Relaxed structures: FePd2Ni7

In FePd2Ni7, one Pd atom in 6 was replaced by Co, Cu or In. All runs used one cell of 30 atoms, in which the atoms and the lattice relaxed.

FePd2Ni7 (P2/m), spin-polarized, relaxed in r2SCAN:
{"group": "P2/m", "cell": {"a": 6.217, "b": 2.588, "c": 7.496, "beta": 104.76}, "sites": [["Fe", "1a", 0, 0, 0], ["Ni", "1h", 0.5, 0.5, 0.5], ["Ni", "2m", 0.3957, 0, 0.1992], ["Ni", "2n", 0.1077, 0.5, 0.2875], ["Ni", "2n", 0.3045, 0.5, 0.9157], ["Pd", "2m", 0.2033, 0, 0.609]]}

FePd2Ni7 (P2/m), spin-polarized, relaxed in PBEsol:
{"group": "P2/m", "cell": {"a": 6.178, "b": 2.558, "c": 7.479, "beta": 105.01}, "sites": [["Fe", "1a", 0, 0, 0], ["Ni", "1h", 0.5, 0.5, 0.5], ["Ni", "2m", 0.3959, 0, 0.1987], ["Ni", "2n", 0.1064, 0.5, 0.2872], ["Ni", "2n", 0.303, 0.5, 0.9144], ["Pd", "2m", 0.2035, 0, 0.608]]}

Co substituting for Pd in FePd2Ni7 (P2/m), 1 in 6, spin-polarized, relaxed in r2SCAN:
30
Lattice="-6.1428 0 0.757 1.0419 0 -7.4257 0 -7.6978 0" pbc="T T T"
Fe -5.099 0 -6.657
Ni -0.915 -6.424 -6.562
Ni -0.915 -3.849 -6.565
Ni -0.915 -1.274 -6.562
Ni -2.891 -5.131 -5.495
Ni -2.891 -2.567 -5.495
Ni -2.861 0 -5.503
Ni -4.726 -6.432 -4.585
Ni -4.751 -3.849 -4.607
Ni -4.726 -1.266 -4.585
Pd -0.634 -5.133 -4.363
Pd -0.634 -2.565 -4.363
Pd -0.561 0 -4.328
Ni -2.579 -6.46 -3.318
Ni -2.568 -3.849 -3.326
Ni -2.579 -1.238 -3.318
Pd -4.491 -5.179 -2.305
Pd -4.491 -2.519 -2.305
Co -4.473 0 -2.291
Ni -0.334 -6.456 -2.061
Ni -0.353 -3.849 -2.063
Ni -0.334 -1.242 -2.061
Ni -2.217 -5.121 -1.182
Ni -2.217 -2.577 -1.182
Ni -2.266 0 -1.193
Ni -4.183 -6.449 -0.145
Ni -4.187 -3.849 -0.121
Ni -4.183 -1.249 -0.145
Fe -6.138 -5.137 0.751
Fe -6.138 -2.561 0.751

Co substituting for Pd in FePd2Ni7 (P2/m), 1 in 6, spin-polarized, relaxed in PBEsol:
30
Lattice="-6.1039 0 0.7684 1.0518 0 -7.4033 0 -7.6155 0" pbc="T T T"
Fe -5.048 0 -6.618
Ni -0.888 -6.354 -6.531
Ni -0.888 -3.808 -6.538
Ni -0.888 -1.261 -6.531
Ni -2.855 -5.081 -5.479
Ni -2.855 -2.535 -5.479
Ni -2.826 0 -5.475
Ni -4.69 -6.361 -4.56
Ni -4.713 -3.808 -4.582
Ni -4.69 -1.255 -4.56
Pd -0.622 -5.079 -4.341
Pd -0.622 -2.537 -4.341
Pd -0.546 0 -4.303
Ni -2.552 -6.387 -3.304
Ni -2.542 -3.808 -3.31
Ni -2.552 -1.229 -3.304
Pd -4.455 -5.122 -2.296
Pd -4.455 -2.493 -2.296
Co -4.44 0 -2.272
Ni -0.34 -3.808 -2.053
Ni -0.322 -6.38 -2.048
Ni -0.322 -1.235 -2.048
Ni -2.201 -5.077 -1.173
Ni -2.201 -2.539 -1.173
Ni -2.25 0 -1.184
Ni -4.168 -6.382 -0.142
Ni -4.165 -3.808 -0.118
Ni -4.168 -1.234 -0.142
Fe -6.1 -5.081 0.765
Fe -6.1 -2.535 0.765

Cu substituting for Pd in FePd2Ni7 (P2/m), 1 in 6, spin-polarized, relaxed in r2SCAN:
30
Lattice="-6.1508 0 0.7617 1.0476 0 -7.4365 0 -7.6892 0" pbc="T T T"
Ni -0.911 -6.415 -6.569
Ni -0.912 -3.845 -6.576
Ni -0.911 -1.274 -6.569
Ni -2.884 -5.115 -5.495
Ni -2.884 -2.574 -5.495
Ni -2.87 0 -5.493
Ni -4.735 -6.414 -4.606
Ni -4.758 -3.845 -4.608
Ni -4.735 -1.275 -4.606
Pd -0.621 -5.129 -4.369
Pd -0.621 -2.56 -4.369
Pd -0.564 0 -4.343
Ni -2.565 -6.44 -3.331
Ni -2.565 -3.845 -3.332
Ni -2.565 -1.249 -3.331
Pd -4.493 -5.172 -2.303
Pd -4.493 -2.517 -2.303
Cu -4.488 0 -2.303
Ni -0.359 -6.429 -2.063
Ni -0.348 -3.845 -2.064
Ni -0.359 -1.26 -2.063
Ni -2.224 -5.123 -1.184
Ni -2.224 -2.567 -1.184
Ni -2.259 0 -1.188
Ni -4.186 -6.431 -0.116
Ni -4.185 -3.845 -0.118
Ni -4.186 -1.258 -0.116
Fe 0.001 0 -0.008
Fe -6.145 -5.132 0.758
Fe -6.145 -2.558 0.758

Cu substituting for Pd in FePd2Ni7 (P2/m), 1 in 6, spin-polarized, relaxed in PBEsol:
30
Lattice="-6.111 0 0.7715 1.0555 0 -7.4128 0 -7.6136 0" pbc="T T T"
Ni -0.887 -6.351 -6.538
Ni -0.885 -3.807 -6.545
Ni -0.887 -1.263 -6.538
Ni -2.852 -5.074 -5.48
Ni -2.852 -2.54 -5.48
Ni -2.834 0 -5.474
Ni -4.7 -6.351 -4.582
Ni -4.718 -3.807 -4.584
Ni -4.7 -1.262 -4.582
Pd -0.611 -5.078 -4.345
Pd -0.611 -2.535 -4.345
Pd -0.553 0 -4.319
Ni -2.539 -6.372 -3.315
Ni -2.541 -3.807 -3.317
Ni -2.539 -1.241 -3.315
Pd -4.456 -5.118 -2.293
Pd -4.456 -2.495 -2.293
Cu -4.451 0 -2.291
Ni -0.343 -6.364 -2.051
Ni -0.339 -3.807 -2.052
Ni -0.343 -1.249 -2.051
Ni -2.207 -5.079 -1.171
Ni -2.207 -2.535 -1.171
Ni -2.242 0 -1.177
Ni -4.169 -6.364 -0.115
Ni -4.163 -3.807 -0.114
Ni -4.169 -1.25 -0.115
Fe -0.002 0 -0.002
Fe -6.106 -5.081 0.77
Fe -6.106 -2.533 0.77

In substituting for Pd in FePd2Ni7 (P2/m), 1 in 6, spin-polarized, relaxed in r2SCAN:
30
Lattice="-6.1972 0 0.7399 1.0271 0 -7.4535 0 -7.7814 0" pbc="T T T"
Ni -0.933 -6.48 -6.599
Ni -0.94 -3.891 -6.598
Ni -0.933 -1.301 -6.599
Ni -2.908 -5.155 -5.494
Ni -2.908 -2.626 -5.494
Ni -2.934 0 -5.513
Ni -4.795 -6.457 -4.703
Ni -4.801 -3.891 -4.658
Ni -4.795 -1.324 -4.703
Pd -0.616 -5.185 -4.397
Pd -0.616 -2.596 -4.397
Pd -0.634 0 -4.403
Ni -2.561 -6.471 -3.372
Ni -2.561 -1.31 -3.372
Ni -2.575 -3.891 -3.346
Pd -4.539 -5.191 -2.32
Pd -4.539 -2.59 -2.32
In -4.556 0 -2.329
Ni -0.432 -6.468 -2.057
Ni -0.38 -3.891 -2.067
Ni -0.432 -1.314 -2.057
Ni -2.272 -5.161 -1.181
Ni -2.272 -2.621 -1.181
Ni -2.243 0 -1.162
Ni -4.209 -6.463 -0.065
Ni -4.221 -3.891 -0.102
Ni -4.209 -1.318 -0.065
Fe 0.001 -5.18 -0.024
Fe 0.001 -2.601 -0.024
Fe -6.185 0 0.709

In substituting for Pd in FePd2Ni7 (P2/m), 1 in 6, spin-polarized, relaxed in PBEsol:
30
Lattice="-6.1531 0 0.758 1.0431 0 -7.4403 0 -7.7017 0" pbc="T T T"
Ni -0.903 -6.413 -6.573
Ni -0.909 -3.851 -6.572
Ni -0.903 -1.288 -6.573
Ni -2.871 -5.116 -5.486
Ni -2.871 -2.585 -5.486
Ni -2.892 0 -5.501
Ni -4.754 -6.392 -4.672
Ni -4.754 -1.31 -4.672
Ni -4.747 -3.851 -4.629
Pd -0.601 -5.132 -4.377
Pd -0.601 -2.57 -4.377
Pd -0.619 0 -4.384
Ni -2.53 -6.4 -3.356
Ni -2.53 -1.302 -3.356
Ni -2.542 -3.851 -3.335
Pd -4.491 -5.134 -2.31
Pd -4.491 -2.567 -2.31
In -4.507 0 -2.316
Ni -0.365 -3.851 -2.061
Ni -0.404 -6.397 -2.049
Ni -0.404 -1.304 -2.049
Ni -2.247 -5.121 -1.167
Ni -2.247 -2.581 -1.167
Ni -2.218 0 -1.151
Ni -4.193 -6.394 -0.066
Ni -4.2 -3.851 -0.098
Ni -4.193 -1.308 -0.066
Fe -0.003 -5.122 -0.015
Fe -0.003 -2.579 -0.015
Fe -6.146 0 0.737
